Crystal record: Cu4Zr2Se5S (Cm)

This crystal was modelled from Cu2ZrS3 (C2/m) by replacing 83.3% of the S by Se in an ordered pattern.

Structure relaxed by HSE06 in our DFT code. Relaxed separately: r2SCAN (our DFT code).

Computing times, on virtual CPUs of a shared AMD EPYC server
Method | k-points | One run
HSE06 (our DFT code) | 4×3×4 | 2.4 min on 2 CPUs
r2SCAN (our DFT code) | 7×4×7 | 3.5 min on 1 CPU
One run is the wall time to compute the 12-atom cell from scratch, at fixed geometry with those k-points, plus any analysis of its bands, orbitals and charges, which differs between methods. Semilocal runs correct the energies, forces and stresses of HSE06 (our DFT code) for a coarse k-mesh, and a single run's time leaves them out.

The formation energy's elemental references include the S8 molecule. The HSE06 k-mesh is coarse, which can put its gap about 0.05 eV off.

Property | Method and value
Band gap (eV) | HSE06 gives 1.23, r2SCAN gives 0.53
Formation energy (eV/atom) | HSE06 gives −0.942, r2SCAN gives −0.909
Volume per atom (Å³) | HSE06 gives 20.85, r2SCAN gives 20.59

In HSE06 the gap is indirect. The machine-learned potential PET-OMAD-S+D3(BJ) disagrees on the volume per atom, giving 18.57 Å³. SG4 typically makes a semiconductor's gap 1.2 eV too narrow. SG4 in the program VASP disagrees on the band gap, giving 0.16 eV.

At 0 K, HSE06 finds a vibration that is very soft or unstable, though PBEsol in our DFT code finds no imaginary vibration at the zone centre. Its HSE06 energy of mixing from Cu2ZrS3 and Cu2ZrSe3 in the C2/m structure is +11 meV/atom.

{"space_group": "Cm (No. 8)", "abc_angstrom": [19.091, 3.86, 6.822], "angles": [90, 95.39, 90], "sites": [["Se", "2a", 0.087, 0, 0.8401], ["Se", "2a", 0.9117, 0, 0.1681], ["S", "2a", 0.2422, 0, 0.2142], ["Se", "2a", 0.7551, 0, 0.7805], ["Se", "2a", 0.4178, 0, 0.648], ["Se", "2a", 0.5833, 0, 0.3609], ["Cu", "2a", 0.0437, 0, 0.1677], ["Cu", "2a", 0.9559, 0, 0.8419], ["Cu", "2a", 0.2955, 0, 0.53], ["Cu", "2a", 0.7086, 0, 0.4429], ["Zr", "2a", 0.349, 0, 0.952], ["Zr", "2a", 0.6502, 0, 0.0537]]}